Relaxed structures: CoBiTe

In CoBiTe, every Te atom was replaced by S or Se. Each began in the structure of CoBiTe, and the atoms and the lattice relaxed within its symmetry.

CoBiTe (Pmn21), relaxed in mBEEF (VASP):
{"group": "Pmn2_1", "cell": {"a": 3.887, "b": 5.306, "c": 6.271}, "sites": [["Bi", "2a", 0, 0.0183, 0.0013], ["Co", "2a", 0, 0.2696, 0.358], ["Te", "2a", 0, 0.4691, 0.7196]]}

CoBiTe (Pmn21), relaxed in HSEsol (our DFT code):
{"group": "Pmn2_1", "cell": {"a": 3.853, "b": 5.291, "c": 6.252}, "sites": [["Bi", "2a", 0, 0.0198, 0.0009], ["Co", "2a", 0, 0.2668, 0.3573], ["Te", "2a", 0, 0.4659, 0.7207]]}

CoBiS (Pmn21), relaxed in r2SCAN+rVV10 (our DFT code):
{"group": "Pmn2_1", "cell": {"a": 3.666, "b": 4.961, "c": 5.933}, "sites": [["Bi", "2a", 0, 0.0292, 0.9953], ["Co", "2a", 0, 0.2991, 0.3629], ["S", "2a", 0, 0.4591, 0.7208]]}

CoBiS (Pmn21), relaxed in mBEEF (VASP):
{"group": "Pmn2_1", "cell": {"a": 3.684, "b": 4.958, "c": 5.917}, "sites": [["Bi", "2a", 0, 0.028, 0.9938], ["Co", "2a", 0, 0.2959, 0.3619], ["S", "2a", 0, 0.4584, 0.7232]]}

CoBiS (Pmn21), relaxed in HSEsol (our DFT code):
{"group": "Pmn2_1", "cell": {"a": 3.659, "b": 4.867, "c": 5.883}, "sites": [["Bi", "2a", 0, 0.0279, 0.9941], ["Co", "2a", 0, 0.2965, 0.3615], ["S", "2a", 0, 0.4572, 0.7234]]}

CoBiSe (Pmn21), relaxed in PBEsol (our DFT code):
{"group": "Pmn2_1", "cell": {"a": 3.712, "b": 5.122, "c": 6.057}, "sites": [["Bi", "2a", 0, 0.0257, 0.9996], ["Co", "2a", 0, 0.2887, 0.3612], ["Se", "2a", 0, 0.4658, 0.7181]]}

CoBiSe (Pmn21), relaxed in r2SCAN+rVV10 (our DFT code):
{"group": "Pmn2_1", "cell": {"a": 3.754, "b": 5.125, "c": 6.094}, "sites": [["Bi", "2a", 0, 0.0247, 0.9983], ["Co", "2a", 0, 0.2832, 0.3601], ["Se", "2a", 0, 0.462, 0.7205]]}

CoBiSe (Pmn21), relaxed in mBEEF (VASP):
{"group": "Pmn2_1", "cell": {"a": 3.768, "b": 5.104, "c": 6.066}, "sites": [["Bi", "2a", 0, 0.0234, 0.9969], ["Co", "2a", 0, 0.2829, 0.3596], ["Se", "2a", 0, 0.4624, 0.7224]]}

CoBiSe (Pmn21), relaxed in HSE06 (our DFT code):
{"group": "Pmn2_1", "cell": {"a": 3.795, "b": 5.083, "c": 6.103}, "sites": [["Bi", "2a", 0, 0.0239, 0.996], ["Co", "2a", 0, 0.2814, 0.3591], ["Se", "2a", 0, 0.4595, 0.7238]]}

CoBiSe (Pmn21), relaxed in HSEsol (our DFT code):
{"group": "Pmn2_1", "cell": {"a": 3.744, "b": 5.033, "c": 6.034}, "sites": [["Bi", "2a", 0, 0.0238, 0.9969], ["Co", "2a", 0, 0.2823, 0.3592], ["Se", "2a", 0, 0.4609, 0.7228]]}

CoBiSe (Pmn21), relaxed in LDA (CP2K):
{"group": "Pmn2_1", "cell": {"a": 3.69, "b": 5.116, "c": 6.034}, "sites": [["Bi", "2a", 0, 0.0276, 0.9987], ["Co", "2a", 0, 0.2884, 0.3617], ["Se", "2a", 0, 0.4662, 0.7185]]}

CoBiSe (Pmn21), held on the lattice of CoBiTe, relaxed in r2SCAN (our DFT code):
{"group": "Pmn2_1", "cell": {"a": 3.911, "b": 5.383, "c": 6.35}, "sites": [["Bi", "2a", 0, 0.0234, 0.9956], ["Co", "2a", 0, 0.2793, 0.3606], ["Se", "2a", 0, 0.4589, 0.7227]]}

CoBiSe (Pmn21), held on the lattice of CoBiTe, relaxed in PBEsol (our DFT code):
{"group": "Pmn2_1", "cell": {"a": 3.837, "b": 5.363, "c": 6.288}, "sites": [["Bi", "2a", 0, 0.0243, 0.9979], ["Co", "2a", 0, 0.2884, 0.3624], ["Se", "2a", 0, 0.4655, 0.7185]]}

CoBiSe (Pmn21), held on the lattice of CoBiTe, relaxed in r2SCAN+rVV10 (our DFT code):
{"group": "Pmn2_1", "cell": {"a": 3.885, "b": 5.362, "c": 6.324}, "sites": [["Bi", "2a", 0, 0.0238, 0.9962], ["Co", "2a", 0, 0.2799, 0.3604], ["Se", "2a", 0, 0.4593, 0.7222]]}

CoBiSe (Pmn21), held on the lattice of CoBiTe, relaxed in mBEEF (VASP):
{"group": "Pmn2_1", "cell": {"a": 3.887, "b": 5.306, "c": 6.271}, "sites": [["Bi", "2a", 0, 0.0232, 0.9944], ["Co", "2a", 0, 0.2793, 0.3598], ["Se", "2a", 0, 0.4591, 0.7247]]}

CoBiSe (Pmn21), held on the lattice of CoBiTe, relaxed in HSE06 (our DFT code):
{"group": "Pmn2_1", "cell": {"a": 3.906, "b": 5.34, "c": 6.323}, "sites": [["Bi", "2a", 0, 0.0244, 0.9928], ["Co", "2a", 0, 0.2782, 0.3594], ["Se", "2a", 0, 0.4549, 0.7267]]}

CoBiSe (Pmn21), held on the lattice of CoBiTe, relaxed in HSEsol (our DFT code):
{"group": "Pmn2_1", "cell": {"a": 3.854, "b": 5.29, "c": 6.252}, "sites": [["Bi", "2a", 0, 0.0241, 0.994], ["Co", "2a", 0, 0.2791, 0.3593], ["Se", "2a", 0, 0.4568, 0.7256]]}

CoBiSe (Pmn21), held on the lattice of CoBiTe, relaxed in LDA (CP2K):
{"group": "Pmn2_1", "cell": {"a": 3.826, "b": 5.365, "c": 6.284}, "sites": [["Bi", "2a", 0, 0.0259, 0.9971], ["Co", "2a", 0, 0.2891, 0.3628], ["Se", "2a", 0, 0.4664, 0.7189]]}
